Crystal record: BaSr3Mg2P3Cl3 (Cm)

BaSr3Mg2P3Cl3 was derived from Ba4Cu2P3Cl3 (C2/m; itself made from Sr2CuO3 by substitution) by replacing Cu by Mg, then replacing 75% of the Ba by Sr in an ordered pattern.

How was it computed?
We optimised the atoms and lattice with plane-wave PBEsol in VASP, keeping the symmetry. We then ran the hybrid HSE06 (VASP) on the result. For comparison we relaxed it with the machine-learned potential SevenNet-0.

Computing times, on virtual CPUs of a shared server
Method | k-points | One run
PBEsol (VASP) | 6×6×3 | 4.8 min on 2 CPUs
r2SCAN (VASP) | 6×6×3 | 6.1 min on 6 CPUs
HSE06 (VASP) | 3×3×2 | 9.1 min on 6 CPUs
SevenNet-0 | n/a | under 1 s on 1 CPU
One run is the wall time to compute the 12-atom cell from scratch, at fixed geometry with those k-points, plus any analysis of its bands, orbitals and charges, which differs between methods.

The cell's proportions changed by 35% as it relaxed. A machine-learned potential finds that this structure, once disturbed, distorts and gains at least 11 meV per atom. The formation energy's elemental references include orthorhombic P.

Where are the atoms?
The crystal is monoclinic (Cm). Its primitive cell in POSCAR format:
BaSr3Mg2P3Cl3
1.0
0 -4.2261 0
-8.0293 2.113 0.4168
3.2396 0 -10.4393
P Cl Mg Ba Sr
3 3 2 1 3
Direct
0.8395 0.6789 0.6794
0.0056 0.0113 0.494
0.1687 0.3373 0.3138
0.9947 0.9895 0.0202
0.1465 0.2929 0.8849
0.8379 0.6759 0.1386
0.9983 0.9967 0.7126
0.0055 0.0111 0.2676
0.341 0.6821 0.8859
0.6479 0.2959 0.5069
0.3605 0.721 0.4763
0.6538 0.3075 0.12

What is known of its stability?
At 0 K, SevenNet-0 finds it unstable, with imaginary vibration at the zone centre (down to 42i cm⁻¹).

What does the calculation predict?
Method | Band gap (eV) | Formation energy (eV/atom) | Volume per atom (Å³) | Harmonic-mean electron mass (m_e)
PBEsol | 0.48 | −1.353 | 29.04 | 0.292
HSE06 | 1.17 | n/a | n/a | n/a
SevenNet-0 | n/a | −1.422 | 30.40 | n/a

In PBEsol the gap is direct; the valence edge is mainly P p.